Relaxed structures: Ga3AlP4

One point defect at a time was put into Ga3AlP4: P vacancy (site 3 of 4); Al-on-Ga antisite (site 3 of 3). The perfect cell has 32 atoms. Its lattice was held, and the atoms relaxed.

Ga3AlP4 (P3m1), relaxed in PBE (GPAW):
{"group": "P3m1", "cell": {"a": 3.904, "c": 12.847}, "sites": [["Al", "1a", 0, 0, 0.2504], ["Ga", "1a", 0, 0, 0.7498], ["Ga", "1c", "2/3", "1/3", 0.0002], ["Ga", "1c", "2/3", "1/3", 0.499], ["P", "1a", 0, 0, 0.0641], ["P", "1a", 0, 0, 0.5623], ["P", "1c", "2/3", "1/3", 0.3113], ["P", "1c", "2/3", "1/3", 0.8129]]}

A neutral P vacancy (site 3 of 4) in Ga3AlP4 (P3m1), 32-atom cell, spin-polarized, relaxed in PBEsol (VASP):
{"group": "P3m1", "cell": {"a": 7.677, "c": 12.647}, "sites": [["Al", "1a", 0, 0, 0.7749], ["Al", "3d", 0.0008, 0.5004, 0.7488], ["Ga", "1a", 0, 0, 0.2498], ["Ga", "1b", "1/3", "2/3", 0.0019], ["Ga", "1b", "1/3", "2/3", 0.4976], ["Ga", "3d", 0.3244, 0.1622, 0.9932], ["Ga", "3d", 0.3303, 0.1652, 0.5031], ["Ga", "3d", 0.5012, 0.0024, 0.2486], ["P", "1a", 0, 0, 0.4369], ["P", "1b", "1/3", "2/3", 0.1889], ["P", "1b", "1/3", "2/3", 0.6843], ["P", "3d", 0.0024, 0.5012, 0.936], ["P", "3d", 0.325, 0.1625, 0.6925], ["P", "3d", 0.3311, 0.1655, 0.1827], ["P", "3d", 0.5012, 0.0023, 0.4377]]}

A neutral P vacancy (site 3 of 4) in Ga3AlP4 (P3m1), 32-atom cell, spin-polarized, relaxed in PBE (GPAW):
{"group": "P3m1", "cell": {"a": 7.809, "c": 12.847}, "sites": [["Al", "1a", 0, 0, 0.7639], ["Al", "3d", 0.0019, 0.5009, 0.7503], ["Ga", "1a", 0, 0, 0.2502], ["Ga", "1b", "1/3", "2/3", 0.0005], ["Ga", "1b", "1/3", "2/3", 0.4994], ["Ga", "3d", 0.3209, 0.1605, 0.9929], ["Ga", "3d", 0.3315, 0.1657, 0.5032], ["Ga", "3d", 0.501, 0.002, 0.2485], ["P", "1a", 0, 0, 0.4381], ["P", "1b", "1/3", "2/3", 0.1881], ["P", "1b", "1/3", "2/3", 0.687], ["P", "3d", 0.0013, 0.5007, 0.9356], ["P", "3d", 0.3292, 0.1646, 0.6934], ["P", "3d", 0.3312, 0.1656, 0.1831], ["P", "3d", 0.5008, 0.0016, 0.4381]]}

A neutral Al-on-Ga antisite (site 3 of 3) in Ga3AlP4 (P3m1), 32-atom cell, relaxed in PBEsol (VASP):
{"group": "P3m1", "cell": {"a": 7.677, "c": 12.647}, "sites": [["Al", "1a", 0, 0, 0.0004], ["Al", "1c", "2/3", "1/3", 0.7499], ["Al", "3d", 0.1668, 0.3336, 0.7498], ["Ga", "1a", 0, 0, 0.5], ["Ga", "1c", "2/3", "1/3", 0.2502], ["Ga", "3d", 0.0001, 0.5, 0.0008], ["Ga", "3d", 0.1667, 0.3333, 0.2505], ["Ga", "3d", 0.5, 0.0001, 0.4999], ["P", "1a", 0, 0, 0.1878], ["P", "1a", 0, 0, 0.6868], ["P", "1c", "2/3", "1/3", 0.437], ["P", "1c", "2/3", "1/3", 0.9377], ["P", "3d", 0.0002, 0.5001, 0.1877], ["P", "3d", 0.1667, 0.3334, 0.4373], ["P", "3d", 0.167, 0.334, 0.9374], ["P", "3d", 0.5001, 0.0001, 0.6867]]}

A neutral Al-on-Ga antisite (site 3 of 3) in Ga3AlP4 (P3m1), 32-atom cell, relaxed in PBE (GPAW):
{"group": "P3m1", "cell": {"a": 7.809, "c": 12.847}, "sites": [["Al", "1a", 0, 0, 0.9993], ["Al", "1c", "2/3", "1/3", 0.7496], ["Al", "3d", 0.1667, 0.3333, 0.7499], ["Ga", "1a", 0, 0, 0.5011], ["Ga", "1c", "2/3", "1/3", 0.2502], ["Ga", "3d", 0.0001, 0.5, 0.501], ["Ga", "3d", 0.0001, 0.5, 0.9997], ["Ga", "3d", 0.1664, 0.3329, 0.2501], ["P", "1a", 0, 0, 0.1856], ["P", "1a", 0, 0, 0.6887], ["P", "1c", "2/3", "1/3", 0.4377], ["P", "1c", "2/3", "1/3", 0.9358], ["P", "3d", 0.0001, 0.5001, 0.1872], ["P", "3d", 0.0001, 0.5001, 0.6888], ["P", "3d", 0.1658, 0.3315, 0.9363], ["P", "3d", 0.1666, 0.3332, 0.4376]]}
